Trigonal GdCuAl2 from first principles

The starting structure is that of PrAgAl2 (R-3m), with Pr replaced by Gd, and Ag replaced by Cu.

VASP relaxed the atoms and the lattice in PBE+U, with PBE PAW potentials (Al, Cu, Gd), a 520 eV cutoff, Gaussian smearing of 0.1 eV, U = 6 eV on Gd f and 6×6×6 k-points along the computed cell's own vectors. The spins are collinear and spin–orbit coupling is left out, so no moment has an orbital part. An atom's moment is the part within a sphere round it, so the atoms' moments needn't add up to the cell's. In a test, a search of spin orders like the one below ended with antiparallel spins for three in four known antiferromagnets, and with parallel ones for seven in eight ferromagnets.

Computing times, on virtual CPUs of a shared Intel Xeon server
Method | k-points | Work | Runs | Total CPU time
PBE+U (VASP) | 6×6×6 | 1 cell of 12 atoms, relaxed | 6 | 71 h
A total includes any relaxation, mostly from another method's geometry, and further runs for band edges, spin states, other properties or references, whose cells and meshes can differ.

The PBE+U formation energy is against the pure elements, each relaxed by the same method, and has no fitted corrections. In a test on known compounds, such values lay typically 0.05 eV per atom from measured enthalpies, and over 0.18 in one case of ten. It doesn't show whether the crystal is stable against other compounds.

Net spin moment of the 12-atom cell: PBE+U gives 22.74 μB
Formation energy: PBE+U gives −0.442 eV/atom
Volume: PBE+U gives 18.52 Å³ per atom

In PBE+U the state given has parallel spins, and no gap or one of under 0.1 eV. Its spins started with sizes of 7 μB on Gd. The crystal was first relaxed from a start with parallel spins, and two other patterns of signs were then tried at that geometry. The first state is the one given. The nearest other had antiparallel spins that cancel, and lay 13 meV per atom of Gd above it. An order that wasn't tried may lie lower. The relaxation kept the symmetry of the atoms and their starting spins. Any distortions of under 0.02 Å were then averaged out.

The crystal is trigonal (R-3m). Its 12-atom cell in fractional coordinates:
a, b, c = 5.517, 5.517, 9.012 Å; α, β, γ = 107.82°, 90°, 60°
Al 0.9213 0.66 0.2413
Al 0.4187 0.66 0.2413
Al 0.4187 0.1625 0.2413
Al 0.0787 0.34 0.7587
Al 0.5813 0.34 0.7587
Al 0.5813 0.8375 0.7587
Cu 0.6654 0.6693 0.0039
Cu 0.3346 0.3307 0.9961
Cu 0.5 0 0.5
Gd 0.8581 0.2837 0.4256
Gd 0.1419 0.7163 0.5744
Gd 0 0 0

Spin moments in μB, in the same order of atoms:
PBE+U: 0.00 0.00 0.00 0.00 0.00 0.00 0.00 0.00 0.03 7.06 7.06 6.97